Computed properties of LuAg2GaO4 (P1)

LuAg2GaO4 was derived from LuAg2FeO4 (C2/m; itself made from LuAgO2 by substitution) by replacing Fe by Ga, then rearranging the Ga and Lu atoms into a pattern of space group P1.

VASP relaxed the cell in PBE, with PBE PAW potentials (O, Ga_d, Ag, Lu_3), a 520 eV cutoff, Gaussian smearing of 0.02 eV. That geometry also served for the hybrid PBEsol0 (VASP).

Computing times, on virtual CPUs of a shared server
Method | k-points | One run
PBE (VASP) | 3×3×3 | 5.3 min on 6 CPUs
r2SCAN (VASP) | 3×3×3 | 4.3 min on 8 CPUs
PBEsol0 (VASP) | 2×2×1 | 9.1 min on 6 CPUs
One run is the wall time to compute the 24-atom cell from scratch, at fixed geometry with those k-points, plus any analysis of its bands, orbitals and charges, which differs between methods.

The PBEsol0 k-mesh misses a band edge, which was reached by a step of 0.25 eV along the PBE bands. PBE (VASP): With the Lu_3 pseudopotential, Lu's bonds to O and F come out up to about 1% shorter than in all-electron runs with the same functional, and volumes up to 4% smaller.

Triclinic, P1 (No. 1), with a = 6.487 Å, b = 6.523 Å, c = 8.516 Å, α = 95.1°, β = 100.9°, γ = 104.4°
O (0.834, 0.835, 0.059), (0.145, 0.840, 0.369), (0.495, 0.831, 0.709), (0.473, 0.166, 0.285), (0.823, 0.168, 0.627), (0.146, 0.163, 0.990), (0.679, 0.840, 0.369), (0.992, 0.834, 0.692), (0.333, 0.832, 0.065), (0.648, 0.164, 0.985), (0.976, 0.163, 0.303), (0.293, 0.166, 0.629)
Ga (0.659, 0.000, 0.177), (0.985, 0.002, 0.498), (0.149, 0.000, 0.179)
Lu (0.318, 0.997, 0.847), (0.484, 0.002, 0.497), (0.823, 0.999, 0.842)
Ag (0.575, 0.502, 0.332), (0.906, 0.501, 0.659), (0.240, 0.499, 0.026), (0.741, 0.500, 0.021), (0.063, 0.501, 0.337), (0.394, 0.498, 0.667)

At 0 K, the machine-learned potential MACE-MPA-0 finds no imaginary vibration at the zone centre.

Property | Method and value
Band gap (eV) | PBE gives 1.16, PBEsol0 gives 3.21
Formation energy (eV/atom) | PBE gives −1.762
Volume per atom (Å³) | PBE gives 14.14

In PBE the gap is indirect; the valence edge is mainly Ag d and O p.